Relaxed structures: Ir3Zn

Films of Ir3Zn with (11-20) faces were cut to different thicknesses. Each has the bulk's composition, and bare surfaces. The in-plane lattice was held at the bulk's, and all atoms relaxed.

Ir3Zn (P-6m2), relaxed in PBEsol (VASP):
{"group": "P-6m2", "cell": {"a": 2.724, "c": 8.667}, "sites": [["Ir", "1a", 0, 0, 0], ["Ir", "2h", "1/3", "2/3", 0.2536], ["Zn", "1b", 0, 0, 0.5]]}

The (11-20) surface of Ir3Zn (P-6m2), 4.1 Å film, relaxed in PBEsol (VASP):
12
Lattice="8.6672 0 0 0 4.7178 0 0 0 15.7238" pbc="T T F"
Zn 4.334 2.274 6.464
Ir 2.134 0.902 6.624
Ir 6.533 0.902 6.624
Ir 0 2.231 6.631
Ir 2.252 3.252 7.862
Ir 6.415 3.252 7.862
Ir 0 4.534 7.862
Zn 4.334 4.651 7.862
Ir 2.134 0.902 9.1
Ir 6.533 0.902 9.1
Ir 0 2.231 9.093
Zn 4.334 2.274 9.26

The (11-20) surface of Ir3Zn (P-6m2), 5.4 Å film, relaxed in PBEsol (VASP):
16
Lattice="8.6672 0 0 0 4.7178 0 0 0 17.0858" pbc="T T F"
Zn 4.334 2.201 6.524
Ir 0 2.36 6.611
Ir 2.098 0.902 6.709
Ir 6.569 0.902 6.709
Zn 4.334 4.583 7.431
Ir 2.235 3.222 7.763
Ir 6.432 3.222 7.763
Ir 0 4.625 7.88
Ir 0 2.266 9.206
Ir 2.235 0.863 9.323
Ir 6.432 0.863 9.323
Zn 4.334 2.224 9.654
Ir 2.098 3.261 10.377
Ir 6.569 3.261 10.377
Ir 0 0.001 10.474
Zn 4.334 4.56 10.561

The (11-20) surface of Ir3Zn (P-6m2), 6.8 Å film, relaxed in PBEsol (VASP):
20
Lattice="8.6672 0 0 0 4.7178 0 0 0 18.4477" pbc="T T F"
Zn 4.334 2.249 6.458
Ir 2.134 0.871 6.659
Ir 6.534 0.871 6.659
Ir 0 2.296 6.667
Zn 4.334 4.652 7.643
Ir 2.238 3.204 7.8
Ir 6.429 3.204 7.8
Ir 0 4.629 7.83
Ir 2.205 0.812 9.224
Ir 6.463 0.812 9.224
Ir 0 2.366 9.224
Zn 4.334 2.38 9.224
Ir 2.238 3.204 10.648
Ir 6.429 3.204 10.648
Ir 0 4.629 10.618
Zn 4.334 4.652 10.804
Ir 2.134 0.871 11.789
Ir 6.534 0.871 11.789
Ir 0 2.296 11.78
Zn 4.334 2.249 11.989

The (11-20) surface of Ir3Zn (P-6m2), 8.2 Å film, relaxed in PBEsol (VASP):
24
Lattice="8.6672 0 0 0 4.7178 0 0 0 19.8096" pbc="T T F"
Zn 4.334 2.205 6.474
Ir 2.09 0.885 6.662
Ir 6.577 0.885 6.662
Ir 0 2.326 6.663
Zn 4.334 4.595 7.445
Ir 2.245 3.205 7.849
Ir 6.422 3.205 7.849
Ir 0 4.634 7.906
Ir 2.223 0.822 9.234
Ir 6.444 0.822 9.234
Ir 0 2.359 9.236
Zn 4.334 2.364 9.282
Zn 4.334 0.005 10.527
Ir 0 0 10.573
Ir 2.223 3.181 10.576
Ir 6.444 3.181 10.576
Ir 0 2.275 11.904
Ir 2.245 0.846 11.96
Ir 6.422 0.846 11.96
Zn 4.334 2.237 12.365
Ir 2.09 3.243 13.148
Ir 6.577 3.243 13.148
Ir 0 4.685 13.146
Zn 4.334 4.564 13.336
